Relaxed structures: Sc2GeSe4

In Sc2GeSe4, one Ge atom in 4 was replaced by Al or Pb. All runs used one cell of 28 atoms, in which the atoms and the lattice relaxed.

Sc2GeSe4 (I41/amd), relaxed in r2SCAN+rVV10:
{"group": "I4_1/amd", "origin": 2, "cell": {"a": 7.953, "c": 11.261}, "sites": [["Ge", "4a", 0, 0.25, 0.875], ["Sc", "8d", 0, 0, 0.5], ["Se", "16h", 0, 0.0193, 0.2601]]}

Al substituting for Ge in Sc2GeSe4 (I41/amd), 1 in 4, relaxed in r2SCAN:
{"group": "P-4m2", "cell": {"a": 7.918, "c": 11.265}, "sites": [["Al", "1a", 0, 0, 0], ["Ge", "1c", 0.5, 0.5, 0.5], ["Ge", "2g", 0, 0.5, 0.7484], ["Sc", "4j", 0, 0.2483, 0.3721], ["Sc", "4k", 0.25, 0.5, 0.1204], ["Se", "4j", 0, 0.2327, 0.6124], ["Se", "4j", 0, 0.2532, 0.125], ["Se", "4k", 0.2299, 0.5, 0.3596], ["Se", "4k", 0.2699, 0.5, 0.8836]]}

Al substituting for Ge in Sc2GeSe4 (I41/amd), 1 in 4, relaxed in PBEsol:
{"group": "P-4m2", "cell": {"a": 7.839, "c": 11.147}, "sites": [["Al", "1a", 0, 0, 0], ["Ge", "1c", 0.5, 0.5, 0.5], ["Ge", "2g", 0, 0.5, 0.7483], ["Sc", "4j", 0, 0.2487, 0.3721], ["Sc", "4k", 0.2497, 0.5, 0.1208], ["Se", "4j", 0, 0.2329, 0.6128], ["Se", "4j", 0, 0.2549, 0.126], ["Se", "4k", 0.2311, 0.5, 0.3606], ["Se", "4k", 0.2689, 0.5, 0.8833]]}

Al substituting for Ge in Sc2GeSe4 (I41/amd), 1 in 4, relaxed in r2SCAN+rVV10:
{"group": "P-4m2", "cell": {"a": 7.881, "c": 11.217}, "sites": [["Al", "1a", 0, 0, 0], ["Ge", "1c", 0.5, 0.5, 0.5], ["Ge", "2g", 0, 0.5, 0.7484], ["Sc", "4j", 0, 0.2483, 0.372], ["Sc", "4k", 0.25, 0.5, 0.1205], ["Se", "4j", 0, 0.2333, 0.6127], ["Se", "4j", 0, 0.2531, 0.1251], ["Se", "4k", 0.2307, 0.5, 0.36], ["Se", "4k", 0.2691, 0.5, 0.8834]]}

Pb substituting for Ge in Sc2GeSe4 (I41/amd), 1 in 4, relaxed in r2SCAN:
{"group": "P-4m2", "cell": {"a": 8.054, "c": 11.418}, "sites": [["Ge", "1c", 0.5, 0.5, 0.5], ["Ge", "2g", 0, 0.5, 0.7503], ["Pb", "1a", 0, 0, 0], ["Sc", "4j", 0, 0.2521, 0.3801], ["Sc", "4k", 0.2536, 0.5, 0.1294], ["Se", "4j", 0, 0.2273, 0.6166], ["Se", "4j", 0, 0.2831, 0.1457], ["Se", "4k", 0.2307, 0.5, 0.368], ["Se", "4k", 0.2679, 0.5, 0.8879]]}

Pb substituting for Ge in Sc2GeSe4 (I41/amd), 1 in 4, relaxed in PBEsol:
{"group": "P-4m2", "cell": {"a": 7.966, "c": 11.3}, "sites": [["Ge", "1c", 0.5, 0.5, 0.5], ["Ge", "2g", 0, 0.5, 0.7505], ["Pb", "1a", 0, 0, 0], ["Sc", "4j", 0, 0.252, 0.3806], ["Sc", "4k", 0.2545, 0.5, 0.1294], ["Se", "4j", 0, 0.228, 0.6173], ["Se", "4j", 0, 0.2832, 0.146], ["Se", "4k", 0.2313, 0.5, 0.3682], ["Se", "4k", 0.2668, 0.5, 0.888]]}

Pb substituting for Ge in Sc2GeSe4 (I41/amd), 1 in 4, relaxed in r2SCAN+rVV10:
{"group": "P-4m2", "cell": {"a": 8.014, "c": 11.37}, "sites": [["Ge", "1c", 0.5, 0.5, 0.5], ["Ge", "2g", 0, 0.5, 0.7503], ["Pb", "1a", 0, 0, 0], ["Sc", "4j", 0, 0.2521, 0.3802], ["Sc", "4k", 0.2538, 0.5, 0.1294], ["Se", "4j", 0, 0.2279, 0.617], ["Se", "4j", 0, 0.2827, 0.1457], ["Se", "4k", 0.2314, 0.5, 0.3683], ["Se", "4k", 0.267, 0.5, 0.8878]]}
